Relaxed structures: Sr3Al2As4

Biaxial strain was applied to Sr3Al2As4 in the (100) plane. Positive strain is tensile. The atoms and the rest of the lattice relaxed, so that the only stress is the imposed one.

Sr3Al2As4 (C2/c), -0.75% biaxial strain in the (100) plane, relaxed in r2SCAN:
{"group": "C2/c", "cell": {"a": 13.608, "b": 10.394, "c": 6.8, "beta": 90.46}, "sites": [["Al", "8f", 0.2054, 0.1235, 0.9186], ["As", "8f", 0.1166, 0.3246, 0.0251], ["As", "8f", 0.1594, 0.0823, 0.5738], ["Sr", "4e", 0, 0.0975, 0.25], ["Sr", "8f", 0.1224, 0.3706, 0.5372]]}

Sr3Al2As4 (C2/c), -0.75% biaxial strain in the (100) plane, relaxed in PBEsol:
{"group": "C2/c", "cell": {"a": 13.502, "b": 10.329, "c": 6.717, "beta": 90.0}, "sites": [["Al", "8f", 0.2056, 0.1242, 0.9184], ["As", "8f", 0.1148, 0.3254, 0.0267], ["As", "8f", 0.1589, 0.0842, 0.5702], ["Sr", "4e", 0, 0.0968, 0.25], ["Sr", "8f", 0.1222, 0.3714, 0.5365]]}

Sr3Al2As4 (C2/c), +0.75% biaxial strain in the (100) plane, relaxed in r2SCAN:
{"group": "C2/c", "cell": {"a": 13.482, "b": 10.551, "c": 6.903, "beta": 90.89}, "sites": [["Al", "8f", 0.2046, 0.123, 0.9192], ["As", "8f", 0.1163, 0.3236, 0.023], ["As", "8f", 0.1589, 0.0808, 0.5769], ["Sr", "4e", 0, 0.0991, 0.25], ["Sr", "8f", 0.1229, 0.37, 0.5423]]}

Sr3Al2As4 (C2/c), +0.75% biaxial strain in the (100) plane, relaxed in PBEsol:
{"group": "C2/c", "cell": {"a": 13.375, "b": 10.485, "c": 6.818, "beta": 90.46}, "sites": [["Al", "8f", 0.2046, 0.1236, 0.9193], ["As", "8f", 0.1147, 0.3247, 0.0249], ["As", "8f", 0.158, 0.0827, 0.5739], ["Sr", "4e", 0, 0.0987, 0.25], ["Sr", "8f", 0.1229, 0.3708, 0.5411]]}

Sr3Al2As4 (C2/c), +1.5% biaxial strain in the (100) plane, relaxed in r2SCAN:
{"group": "C2/c", "cell": {"a": 13.415, "b": 10.63, "c": 6.955, "beta": 91.15}, "sites": [["Al", "8f", 0.2044, 0.1228, 0.9195], ["As", "8f", 0.1161, 0.323, 0.0219], ["As", "8f", 0.1589, 0.08, 0.5784], ["Sr", "4e", 0, 0.0999, 0.25], ["Sr", "8f", 0.1233, 0.3696, 0.546]]}

Sr3Al2As4 (C2/c), +1.5% biaxial strain in the (100) plane, relaxed in PBEsol:
{"group": "C2/c", "cell": {"a": 13.308, "b": 10.563, "c": 6.869, "beta": 90.74}, "sites": [["Al", "8f", 0.2042, 0.1234, 0.9197], ["As", "8f", 0.1145, 0.3241, 0.0239], ["As", "8f", 0.1578, 0.0819, 0.5757], ["Sr", "4e", 0, 0.0996, 0.25], ["Sr", "8f", 0.1233, 0.3705, 0.5447]]}

Sr3Al2As4 (C2/c), +1.5% biaxial strain in the (100) plane, other dimensions held, relaxed in r2SCAN:
{"group": "C2/c", "cell": {"a": 13.546, "b": 10.63, "c": 6.955, "beta": 90.65}, "sites": [["Al", "8f", 0.2047, 0.1227, 0.9185], ["As", "8f", 0.117, 0.3232, 0.0224], ["As", "8f", 0.1589, 0.0803, 0.5773], ["Sr", "4e", 0, 0.0993, 0.25], ["Sr", "8f", 0.1232, 0.3695, 0.5425]]}

Sr3Al2As4 (C2/c), +1.5% biaxial strain in the (100) plane, other dimensions held, relaxed in PBEsol:
{"group": "C2/c", "cell": {"a": 13.44, "b": 10.563, "c": 6.869, "beta": 90.22}, "sites": [["Al", "8f", 0.2046, 0.1233, 0.9185], ["As", "8f", 0.1154, 0.3243, 0.0242], ["As", "8f", 0.158, 0.0822, 0.5743], ["Sr", "4e", 0, 0.099, 0.25], ["Sr", "8f", 0.1232, 0.3704, 0.541]]}
